Relaxed structures: V8Cr

Films of V8Cr with (101) faces were cut to different thicknesses. Each has the bulk's composition, and bare surfaces. Indices refer to the conventional cell of the ordered crystal (I4/mmm). On the cubic axes of the simpler crystal in which V and Cr aren't told apart, (101) is of the type {310}. The in-plane lattice was held at the bulk's, and all atoms relaxed.

The (101) surface of V8Cr (I4/mmm), 5.6 Å film, relaxed in r2SCAN:
18
Lattice="6.4667 0.0001 0 -0.3376 6.4579 0 0 0 17.6603" pbc="T T F"
V 3.717 2.609 6.622
V 1.541 0.505 6.658
V 5.705 4.893 6.658
V 1.382 2.78 7.397
V 3.425 4.933 7.397
Cr 5.853 0.582 7.465
V 3.414 0.879 8.319
V 5.43 3.003 8.319
V 1.02 5.17 8.362
V 1.026 1.044 9.341
V 3.083 3.211 9.299
V 5.14 5.379 9.341
Cr 5.054 1.341 10.195
V 0.678 3.448 10.263
V 2.721 5.601 10.263
V 2.899 1.418 11.002
V 4.864 3.488 11.002
V 0.385 5.772 11.038

The (101) surface of V8Cr (I4/mmm), 5.6 Å film, relaxed in PBEsol:
18
Lattice="6.4173 0.0001 0 -0.3351 6.4086 0 0 0 17.6603" pbc="T T F"
V 3.691 2.588 6.642
V 1.533 0.504 6.671
V 5.659 4.852 6.671
V 1.374 2.756 7.409
V 3.402 4.893 7.409
Cr 5.809 0.577 7.469
V 3.387 0.871 8.329
V 5.389 2.981 8.329
V 1.01 5.132 8.367
V 1.02 1.037 9.332
V 3.061 3.185 9.294
V 5.099 5.336 9.332
Cr 5.015 1.331 10.191
V 0.669 3.424 10.252
V 2.697 5.561 10.252
V 2.874 1.405 10.99
V 4.829 3.465 10.99
V 0.381 5.729 11.018

The (101) surface of V8Cr (I4/mmm), 8.4 Å film, relaxed in r2SCAN:
27
Lattice="6.4667 0.0001 0 -0.3376 6.4579 0 0 0 20.4439" pbc="T T F"
V 1.684 0.392 6.693
V 3.911 2.426 6.665
V 5.826 4.755 6.693
V 1.473 2.727 7.389
V 3.483 4.845 7.389
Cr 5.912 0.526 7.498
V 1.054 5.137 8.329
V 3.458 0.841 8.357
V 5.47 2.961 8.357
V 3.069 3.225 9.216
V 0.998 1.055 9.283
V 5.128 5.406 9.283
Cr 5.116 1.282 10.222
V 0.707 3.451 10.222
V 2.72 5.571 10.222
V 2.767 1.509 11.161
V 4.766 3.616 11.161
V 0.358 5.797 11.228
V 0.308 1.723 12.087
V 2.373 3.885 12.115
V 4.424 6.061 12.087
Cr 4.319 2.038 12.945
V -0.056 4.177 13.055
V 1.955 6.296 13.055
V 6.321 0.139 13.779
V 2.081 2.172 13.751
V 4.069 4.267 13.751

The (101) surface of V8Cr (I4/mmm), 8.4 Å film, relaxed in PBEsol:
27
Lattice="6.4173 0.0001 0 -0.3351 6.4086 0 0 0 20.4439" pbc="T T F"
V 1.652 0.411 6.71
V 3.875 2.413 6.693
V 5.758 4.737 6.71
V 1.449 2.708 7.41
V 3.454 4.82 7.41
Cr 5.849 0.539 7.517
V 1.036 5.107 8.339
V 3.422 0.838 8.373
V 5.424 2.947 8.373
V 3.048 3.198 9.226
V 0.997 1.05 9.294
V 5.085 5.358 9.294
Cr 5.077 1.272 10.222
V 0.697 3.419 10.222
V 2.704 5.534 10.222
V 2.74 1.494 11.149
V 4.733 3.595 11.149
V 0.353 5.755 11.218
V 0.314 1.706 12.071
V 2.365 3.846 12.105
V 4.395 6.006 12.071
Cr 4.304 2.006 12.927
V -0.053 4.133 13.034
V 1.952 6.246 13.034
V 2.084 2.133 13.734
V 4.061 4.216 13.734
V 6.279 0.132 13.751

The (101) surface of V8Cr (I4/mmm), 11.1 Å film, relaxed in r2SCAN:
36
Lattice="6.4667 0.0001 0 -0.3376 6.4579 0 0 0 23.2275" pbc="T T F"
V 1.755 0.329 6.685
V 3.96 2.379 6.671
V 5.893 4.688 6.685
V 1.519 2.67 7.384
V 3.542 4.802 7.384
Cr 5.974 0.467 7.49
V 3.502 0.802 8.349
V 5.511 2.919 8.349
V 1.109 5.085 8.322
V 3.122 3.174 9.232
V 1.047 1.007 9.269
V 5.178 5.36 9.269
V 0.737 3.403 10.232
V 2.769 5.544 10.232
Cr 5.163 1.237 10.258
V 2.796 1.492 11.17
V 4.785 3.588 11.17
V 0.379 5.778 11.175
V 0.294 1.713 12.058
V 2.373 3.885 12.053
V 4.434 6.075 12.058
Cr 4.393 1.968 12.97
V -0.017 4.119 12.995
V 2.015 6.26 12.995
V 6.434 0.031 13.996
V 2.043 2.198 13.958
V 4.041 4.303 13.958
V 4.046 0.287 14.878
V 6.054 2.403 14.878
V 1.643 4.578 14.905
Cr 3.582 2.738 15.737
V 1.571 0.535 15.843
V 5.677 4.861 15.843
V 1.334 2.877 16.542
V 3.326 4.975 16.542
V 5.597 0.826 16.557

The (101) surface of V8Cr (I4/mmm), 11.1 Å film, relaxed in PBEsol:
36
Lattice="6.4173 0.0001 0 -0.3351 6.4086 0 0 0 23.2275" pbc="T T F"
V 1.708 0.359 6.709
V 3.907 2.382 6.701
V 5.813 4.684 6.709
V 1.486 2.667 7.41
V 3.497 4.786 7.41
Cr 5.9 0.491 7.513
V 1.082 5.064 8.343
V 3.459 0.806 8.371
V 5.458 2.912 8.371
V 3.093 3.155 9.25
V 1.037 1.012 9.292
V 5.126 5.32 9.292
V 0.723 3.381 10.237
V 2.744 5.51 10.237
Cr 5.117 1.234 10.266
V 2.765 1.482 11.167
V 4.747 3.57 11.167
V 0.369 5.74 11.176
V 0.301 1.699 12.06
V 2.362 3.849 12.052
V 4.401 6.019 12.06
Cr 4.366 1.947 12.962
V -0.013 4.079 12.991
V 2.008 6.209 12.991
V 2.029 2.168 13.936
V 4.023 4.269 13.936
V 6.391 0.025 13.978
V 4.026 0.269 14.857
V 6.024 2.374 14.857
V 1.649 4.526 14.885
Cr 3.583 2.69 15.714
V 1.58 0.514 15.817
V 5.652 4.804 15.817
V 5.576 0.799 16.526
V 1.358 2.822 16.518
V 3.335 4.905 16.518
